Relaxed structures: Ag2CuInS4

Films of Ag2CuInS4 with (100) faces were cut to different thicknesses. Each has the bulk's composition, and bare surfaces. The in-plane lattice was held at the bulk's, and all atoms relaxed.

Ag2CuInS4 (I-4), relaxed in PBEsol:
{"group": "I-4", "cell": {"a": 5.604, "c": 10.86}, "sites": [["Ag", "2a", 0, 0, 0], ["Ag", "2d", 0, 0.5, 0.75], ["Cu", "2b", 0, 0, 0.5], ["In", "2c", 0, 0.5, 0.25], ["S", "8g", 0.2307, 0.7644, 0.6157]]}

The (100) surface of Ag2CuInS4 (I-4), 5.6 Å film, relaxed in r2SCAN:
16
Lattice="10.883 0 0 0 5.687 0 0 0 18.4425" pbc="T T F"
S 1.547 5.104 6.481
S 0.023 3.705 6.634
Ag 8.875 4.832 7.376
S 6.403 4.637 8.051
Ag 4.817 2.902 8.469
S 9.015 1.438 8.643
Cu 10.636 2.972 8.76
In 2.216 5.348 8.78
In 7.657 3.182 9.662
Cu 5.194 5.558 9.682
S 3.574 1.405 9.8
Ag 10.259 5.629 9.973
S 0.962 3.893 10.392
Ag 3.433 3.699 11.066
S 5.464 4.826 11.809
S 6.989 3.427 11.961

The (100) surface of Ag2CuInS4 (I-4), 5.6 Å film, relaxed in PBEsol:
16
Lattice="10.8599 0 0 0 5.6042 0 0 0 18.4425" pbc="T T F"
S 1.491 5.005 6.491
S 10.843 3.607 6.695
Ag 8.846 4.706 7.47
S 6.394 4.596 8.022
Ag 4.878 2.861 8.514
S 9 1.374 8.64
Cu 10.624 2.88 8.822
In 2.223 5.27 8.772
Cu 5.194 5.526 9.621
In 7.653 3.136 9.671
S 3.57 1.428 9.802
Ag 10.308 5.546 9.929
S 0.965 3.81 10.421
Ag 3.416 3.7 10.972
S 5.413 4.799 11.748
S 6.921 3.401 11.951

The (100) surface of Ag2CuInS4 (I-4), 8.4 Å film, relaxed in r2SCAN:
24
Lattice="10.883 0 0 0 5.687 0 0 0 21.2446" pbc="T T F"
S 0.714 0.673 6.096
S 10.328 4.721 6.138
Cu 10.641 3.213 7.768
Ag 8.691 5.187 7.863
In 1.861 0.441 8.238
Ag 5.35 2.934 8.665
S 9.637 1.618 8.939
S 4.08 1.007 9.003
S 1.345 3.957 9.182
S 6.923 4.513 9.346
Ag 0.003 0 10.622
Cu 5.391 0 10.622
Ag 3.23 2.844 10.622
In 8.274 2.844 10.622
S 6.923 1.174 11.899
S 1.345 1.73 12.063
S 4.08 4.68 12.241
S 9.637 4.069 12.305
Ag 5.35 2.753 12.58
In 1.861 5.246 13.006
Ag 8.691 0.5 13.382
Cu 10.641 2.474 13.476
S 10.328 0.966 15.107
S 0.714 5.014 15.149

The (100) surface of Ag2CuInS4 (I-4), 8.4 Å film, relaxed in PBEsol:
24
Lattice="10.8599 0 0 0 5.6042 0 0 0 21.2446" pbc="T T F"
S 0.674 0.805 6.239
S 10.348 4.705 6.216
Cu 10.713 3.096 7.755
Ag 8.733 5.065 7.93
In 1.787 0.561 8.416
Ag 5.334 2.924 8.734
S 4.092 1.004 9.019
S 9.594 1.582 8.955
S 1.33 3.906 9.243
S 6.91 4.492 9.331
Cu 5.358 0 10.622
Ag 10.797 0 10.622
Ag 3.214 2.802 10.622
In 8.211 2.802 10.622
S 6.91 1.113 11.914
S 1.33 1.698 12.002
S 4.092 4.6 12.225
S 9.594 4.022 12.29
Ag 5.334 2.68 12.511
In 1.787 5.043 12.828
Ag 8.733 0.539 13.314
Cu 10.713 2.508 13.489
S 10.348 0.899 15.029
S 0.674 4.799 15.006

The (100) surface of Ag2CuInS4 (I-4), 11.2 Å film, relaxed in r2SCAN:
32
Lattice="10.883 0 0 0 5.687 0 0 0 24.0468" pbc="T T F"
S 0.777 0.77 6.11
S 10.377 4.841 6.217
Cu 10.764 3.314 7.804
Ag 8.693 5.32 7.925
In 2.045 0.601 8.198
S 9.721 1.71 8.933
S 4.205 1.32 9.017
Ag 4.38 3.829 8.987
S 1.685 3.985 9.009
S 6.787 4.528 9.154
Ag 0.139 5.647 10.374
In 8.144 2.902 10.478
Cu 5.438 0.013 10.597
Ag 2.998 2.512 11.071
S 6.642 1.474 11.803
S 9.711 4.119 11.962
S 4.269 4.411 12.085
S 1.201 1.369 12.243
Ag 8.44 0.332 12.976
Cu 10.879 2.831 13.45
In 2.703 5.629 13.569
Ag 5.58 2.883 13.673
S 1.345 4.003 14.892
S 9.647 1.523 15.03
S 7.127 4.546 15.037
S 4.279 1.134 15.113
Ag 9.821 4.701 15.06
In 7.486 2.242 15.849
Ag 3.252 3.21 16.122
Cu 5.323 5.217 16.243
S 4.935 3.689 17.83
S 6.218 2.073 17.937

The (100) surface of Ag2CuInS4 (I-4), 11.2 Å film, relaxed in PBEsol:
32
Lattice="10.8599 0 0 0 5.6042 0 0 0 24.0468" pbc="T T F"
S 0.714 0.868 6.248
S 10.343 4.813 6.329
Cu 10.804 3.224 7.832
Ag 8.693 5.223 8.041
In 2.015 0.685 8.325
S 9.699 1.677 8.995
Ag 4.358 3.829 9.021
S 4.245 1.337 9.055
S 1.713 3.926 9.063
S 6.75 4.487 9.193
Ag 0.135 5.547 10.371
In 8.113 2.872 10.518
Cu 5.403 0.043 10.641
Ag 3.002 2.439 11.043
S 6.626 1.447 11.859
S 9.698 4.104 11.967
S 4.268 4.302 12.08
S 1.196 1.355 12.188
Ag 8.432 0.363 13.004
Cu 10.832 2.759 13.406
In 2.683 5.535 13.529
Ag 5.565 2.859 13.676
S 1.32 3.919 14.853
S 9.675 1.465 14.992
S 7.143 4.481 14.984
Ag 9.788 4.577 15.026
S 4.269 1.125 15.052
In 7.445 2.117 15.722
Ag 3.263 3.183 16.006
Cu 5.374 5.182 16.215
S 4.913 3.593 17.718
S 6.144 1.934 17.799

The (100) surface of Ag2CuInS4 (I-4), 14.0 Å film, relaxed in r2SCAN:
40
Lattice="10.883 0 0 0 5.687 0 0 0 26.8489" pbc="T T F"
S 0.791 0.773 6.082
S 10.379 4.841 6.066
Cu 10.651 3.276 7.655
Ag 8.734 5.282 7.793
In 1.975 0.493 8.209
S 9.677 1.688 8.851
S 4.162 1.144 8.973
Ag 4.868 3.435 8.963
S 1.389 3.968 9.034
S 6.972 4.546 9.214
In 8.241 2.832 10.546
Ag 0.021 5.671 10.468
Cu 5.49 5.645 10.553
Ag 2.866 2.71 10.75
S 6.725 1.351 11.822
S 4.205 4.42 11.95
S 1.217 1.5 12.103
S 9.625 4.183 12.074
In 2.656 0 13.424
Ag 8.129 0 13.424
Ag 5.496 2.844 13.424
Cu 10.844 2.844 13.424
S 1.217 4.187 14.746
S 9.625 1.504 14.775
S 4.205 1.267 14.899
S 6.725 4.336 15.027
Ag 2.866 2.977 16.099
Cu 5.49 0.042 16.296
In 8.241 2.855 16.303
Ag 0.021 0.016 16.381
S 6.972 1.141 17.635
S 1.389 1.719 17.815
Ag 4.868 2.252 17.886
S 4.162 4.543 17.876
S 9.677 3.999 17.998
In 1.975 5.194 18.64
Ag 8.734 0.405 19.056
Cu 10.651 2.411 19.194
S 10.379 0.846 20.783
S 0.791 4.914 20.767

The (100) surface of Ag2CuInS4 (I-4), 14.0 Å film, relaxed in PBEsol:
40
Lattice="10.8599 0 0 0 5.6042 0 0 0 26.8489" pbc="T T F"
S 10.388 4.929 6.188
S 0.725 1.03 6.357
Cu 10.714 3.158 7.614
Ag 8.793 5.166 7.94
In 1.911 0.607 8.492
S 9.614 1.692 8.928
S 4.229 1.103 8.999
Ag 4.992 3.324 9.068
S 1.269 3.947 9.159
S 6.997 4.52 9.308
Ag 10.787 0.053 10.542
Ag 2.824 2.664 10.644
Cu 5.451 5.569 10.596
In 8.212 2.798 10.658
S 6.674 1.316 11.905
S 4.175 4.298 11.928
S 1.251 1.494 12.093
S 9.625 4.157 12.149
In 2.683 0 13.424
Ag 8.097 0 13.424
Cu 0.006 2.802 13.424
Ag 5.439 2.802 13.424
S 9.625 1.447 14.7
S 1.251 4.111 14.756
S 4.175 1.307 14.921
S 6.674 4.288 14.943
In 8.212 2.806 16.19
Ag 2.824 2.94 16.205
Cu 5.451 0.035 16.253
Ag 10.787 5.551 16.307
S 6.997 1.084 17.541
S 1.269 1.657 17.69
Ag 4.992 2.28 17.781
S 9.614 3.912 17.921
S 4.229 4.501 17.85
In 1.911 4.997 18.357
Ag 8.793 0.438 18.909
Cu 10.714 2.446 19.235
S 0.725 4.574 20.492
S 10.388 0.675 20.661
